Crystal record: H4Y3AlO8 (Pm)

This crystal was modelled from HGaO2 (Pnma) by replacing 25% of the Ga by Al in an ordered pattern, then replacing Ga by Y.

r2SCAN: meta-GGA DFT (our DFT code), gave the structure
G0W0@PBE: many-body GW (VASP), at the r2SCAN geometry

Computing times, on virtual CPUs of a shared Intel Xeon server
Method | k-points | One run
r2SCAN (our DFT code) | 3×9×6 | 2.1 min on 2 CPUs
r2SCAN+D3(BJ) (our DFT code) | 3×9×6 | 94 s on 1 CPU
rMGGAC (VASP) | 3×9×6 | not given
HSE06 (our DFT code) | 2×5×4 | 7.3 min on 1 CPU
HSEsol (our DFT code) | 2×5×4 | 9.2 min on 1 CPU
G0W0@PBE (VASP) | 2×5×3 | not given
evGW@r2SCAN (VASP) | 1×4×3 | not given
One run is the wall time to compute the 16-atom cell from scratch, at fixed geometry with those k-points, plus any analysis of its bands, orbitals and charges, which differs between methods. Semilocal runs correct the energies, forces and stresses of HSE06 (our DFT code) and HSEsol (our DFT code) for a coarse k-mesh, and a single run's time leaves them out.

A machine-learned potential finds that this structure, once disturbed, distorts and gains at least 11 meV per atom. The G0W0@PBE gap is rough, as its basis and k-mesh aren't fully converged.

Property | Method and value
Band gap (eV) | r2SCAN gives 4.72, G0W0@PBE gives 5.97
Formation energy (eV/atom) | r2SCAN gives −2.679
Volume per atom (Å³) | r2SCAN gives 10.88
Harmonic-mean electron mass (m_e) | r2SCAN gives 0.486

In r2SCAN the gap is indirect; the valence edge is mainly O p. evGW@r2SCAN tends to overestimate gaps. The self-consistent evGW@r2SCAN in the program VASP gives a band gap of 7.02 eV.

At 0 K, r2SCAN finds it unstable, with imaginary vibration at the zone centre (down to 120i cm⁻¹).

The crystal is monoclinic, Pm (No. 6), with a = 4.988 Å, b = 3.405 Å, c = 10.264 Å, β = 92.8°. Its sites are H 1a (0.847, 0, 0.5678), 1a (0.663, 0, 0.1108), 1b (0.091, 1/2, 0.4089), 1b (0.386, 1/2, 0.9170); O 1a (0.144, 0, 0.6765), 1a (0.390, 0, 0.2046), 1b (0.780, 1/2, 0.3236), 1b (0.667, 1/2, 0.8036), 1a (0.660, 0, 0.5320), 1a (0.848, 0, 0.0796), 1b (0.290, 1/2, 0.4109), 1b (0.203, 1/2, 0.9478); Al 1a (0.599, 0, 0.3511); Y 1a (0.923, 0, 0.8599), 1b (0.394, 1/2, 0.6298), 1b (0.116, 1/2, 0.1761).